Crystal record: Ca5Te4Se (C2/m)

This crystal was built from Ca5S4Se (C2/m) by replacing S by Te.

The geometry is from r2SCAN (VASP, 520 eV cutoff) under symmetry constraints. Single-point runs followed with G0W0@r2SCAN (VASP). Values from PBEsol (VASP) and the machine-learned potential SevenNet-l3i5 follow a separate relaxation.

Computing times, on virtual CPUs of a shared AMD EPYC server
Method | k-points | One run
r2SCAN (VASP) | 7×7×7 | not given
r2SCAN (GPAW) | 7×7×7 | 3.9 h on 8 CPUs
PBEsol (VASP) | 7×7×7 | not given
OFR2 (VASP) | 7×7×7 | not given
HSE06 (VASP) | 4×4×4 | not given
G0W0@r2SCAN (VASP) | 3×3×3 | not given
SevenNet-l3i5 | n/a | under 1 s on 1 CPU
One run is the wall time to compute the 10-atom cell from scratch, at fixed geometry with those k-points, plus any analysis of its bands, orbitals and charges, which differs between methods. Semilocal runs correct the energies, forces and stresses of HSE06 (VASP) for a coarse k-mesh, and a single run's time leaves them out.

The G0W0@r2SCAN k-mesh misses a band edge, which was reached by a step of 0.16 eV along the r2SCAN bands. Spin-orbit coupling is left out of the properties listed below, though the crystal holds Te.

Monoclinic, C2/m (No. 12), with a = 14.787 Å, b = 4.452 Å, c = 10.925 Å, β = 119.5°
Te 4i (0.1986, 0, 0.3036), 4i (0.3983, 0, 0.1001)
Ca 2a (0, 0, 0), 4i (0.1953, 0, 0.7894), 4i (0.5935, 0, 0.4057)
Se 2c (0, 0, 1/2)

At 0 K, SevenNet-l3i5 finds no imaginary vibration in a supercell of 80 atoms.

Band gap (eV): r2SCAN gives 1.96, G0W0@r2SCAN gives 3.22, PBEsol gives 1.34
Formation energy (eV/atom): r2SCAN gives −1.987, PBEsol gives −1.719, SevenNet-l3i5 gives −1.713
Volume per atom (Å³): r2SCAN gives 31.29, PBEsol gives 30.03, SevenNet-l3i5 gives 31.45
Bulk modulus (GPa): SevenNet-l3i5 gives 36
Harmonic-mean hole mass (m_e): r2SCAN gives 0.38, PBEsol gives 0.33

In r2SCAN the gap is indirect; the valence edge is mainly Te p; the conduction edge is mainly Ca d.